Hexagonal Hf3Rh3SiGe2 from first principles

Hf3Rh3SiGe2 was built from HfRhGe (P-62m) by replacing 33.3% of the Ge by Si in an ordered pattern.

r2SCAN: meta-GGA DFT (VASP), gave the structure
PBE: plane-wave DFT (VASP), relaxed for itself
MACE-MPA-0: machine-learned potential, relaxed for itself
LDA: plane-wave DFT (GPAW), at the r2SCAN geometry

Computing times, on virtual CPUs of a shared server
Method | k-points | One run
r2SCAN (VASP) | 6×6×8 | not given
r2SCAN (GPAW) | 6×6×8 | 2.1 min on 8 CPUs
PBE (VASP) | 6×6×8 | not given
LDA (GPAW) | 6×6×8 | 2.1 min on 2 CPUs
SCAN (VASP) | 6×6×8 | not given
MACE-MPA-0 | n/a | under 1 s on 1 CPU
One run is the wall time to compute the 9-atom cell from scratch, at fixed geometry with those k-points, plus any analysis of its bands, orbitals and charges, which differs between methods.

The density of states is a broadened average over interpolated bands, and can be 20% or more from the value at the Fermi level itself.

{"space_group": "P-6 (No. 174)", "abc_angstrom": [6.517, 6.517, 3.929], "angles": [90, 90, 120], "sites": [["Si", "1e", 0.6667, 0.3333, 0], ["Ge", "1c", 0.3333, 0.6667, 0], ["Ge", "1b", 0, 0, 0.5], ["Rh", "3j", 0.2568, 0.0111, 0], ["Hf", "3k", 0.5744, 0.0066, 0.5]]}

At 0 K, MACE-MPA-0 finds a vibration that is very soft or unstable.

Property | Method and value
Formation energy (eV/atom) | r2SCAN gives −0.991, PBE gives −0.922, MACE-MPA-0 gives −0.943
Volume per atom (Å³) | r2SCAN gives 16.06, PBE gives 16.37, MACE-MPA-0 gives 16.46
Bulk modulus (GPa) | MACE-MPA-0 gives 181
Density of states within 0.4 eV of E_F (states/eV per atom) | r2SCAN gives 0.50, PBE gives 0.57, LDA gives 0.56

It has no band gap in r2SCAN, and the states at the Fermi level are mainly Rh d and Hf d.